Relaxed structures: FeB

In FeB, a fraction x of the Fe atoms was replaced by Co. Every composition used one cell of 8 atoms with 4 of these sites, and the atoms and the lattice relaxed.

Fe3CoB4 (Cm), spin-polarized, relaxed in r2SCAN (doubtful):
{"group": "Cm", "cell": {"a": 5.793, "b": 5.865, "c": 4.025, "beta": 110.98}, "sites": [["B", "2a", 0.4037, 0.5, 0.1261], ["B", "2a", 0.4156, 0, 0.1473], ["B", "4b", 0.3406, 0.2479, 0.8638], ["Co", "2a", 0.0545, 0.5, 0.7209], ["Fe", "2a", 0.0497, 0, 0.7009], ["Fe", "4b", 0.1976, 0.246, 0.2886]]}

FeCo3B4 (Cm), spin-polarized, relaxed in r2SCAN (doubtful):
{"group": "Cm", "cell": {"a": 5.656, "b": 6.034, "c": 3.875, "beta": 111.36}, "sites": [["B", "2a", 0.0852, 0.5, 0.8516], ["B", "2a", 0.0906, 0, 0.8525], ["B", "4b", 0.161, 0.2508, 0.1438], ["Co", "2a", 0.4458, 0.5, 0.2805], ["Co", "4b", 0.3063, 0.2537, 0.7228], ["Fe", "2a", 0.4439, 0, 0.2821]]}

CoB (Cmcm), relaxed in PBEsol:
{"group": "Cmcm", "cell": {"a": 2.812, "b": 7.138, "c": 3.021}, "sites": [["B", "4c", 0, 0.4263, 0.25], ["Co", "4c", 0, 0.1387, 0.25]]}

CoB (started in Cmcm), relaxed in HSE06:
{"group": "P2_1/m", "cell": {"a": 2.824, "b": 3.017, "c": 3.793, "beta": 111.83}, "sites": [["B", "2e", 0.4262, 0.75, 0.8526], ["Co", "2e", 0.1379, 0.75, 0.2774]]}

CoB (started in Cmcm), relaxed in HISS:
{"group": "P2_1/m", "cell": {"a": 2.805, "b": 3.007, "c": 3.763, "beta": 111.86}, "sites": [["B", "2e", 0.4258, 0.75, 0.8518], ["Co", "2e", 0.138, 0.75, 0.2774]]}
